Relaxed structures: Ca

Films of Ca with (110) faces were cut to different thicknesses. Each has the bulk's composition, and bare surfaces. The in-plane lattice was held at the bulk's, and all atoms relaxed.

The (110) surface of Ca (Fm-3m), 5.8 Å film, relaxed in PBEsol (VASP):
3
Lattice="3.8571 0 0 0 5.4548 0 0 0 16.8561" pbc="T T F"
Ca 1.929 2.727 6.585
Ca 0 0 8.428
Ca 1.929 2.727 10.272

The (110) surface of Ca (Fm-3m), 9.6 Å film, relaxed in PBEsol (VASP):
5
Lattice="3.8571 0 0 0 5.4548 0 0 0 20.7123" pbc="T T F"
Ca 1.929 2.727 6.554
Ca 0 0 8.448
Ca 1.929 2.727 10.356
Ca 0 0 12.265
Ca 1.929 2.727 14.159

The (110) surface of Ca (Fm-3m), 13.5 Å film, relaxed in PBEsol (VASP):
7
Lattice="3.8571 0 0 0 5.4548 0 0 0 24.5684" pbc="T T F"
Ca 1.929 2.727 6.584
Ca 0 0 8.471
Ca 1.929 2.727 10.353
Ca 0 0 12.284
Ca 1.929 2.727 14.216
Ca 0 0 16.097
Ca 1.929 2.727 17.985

The (110) surface of Ca (Fm-3m), 17.4 Å film, relaxed in PBEsol (VASP):
9
Lattice="3.8571 0 0 0 5.4548 0 0 0 28.4246" pbc="T T F"
Ca 1.929 2.727 6.562
Ca 0 0 8.458
Ca 1.929 2.727 10.347
Ca 0 0 12.29
Ca 1.929 2.727 14.212
Ca 0 0 16.134
Ca 1.929 2.727 18.078
Ca 0 0 19.967
Ca 1.929 2.727 21.862
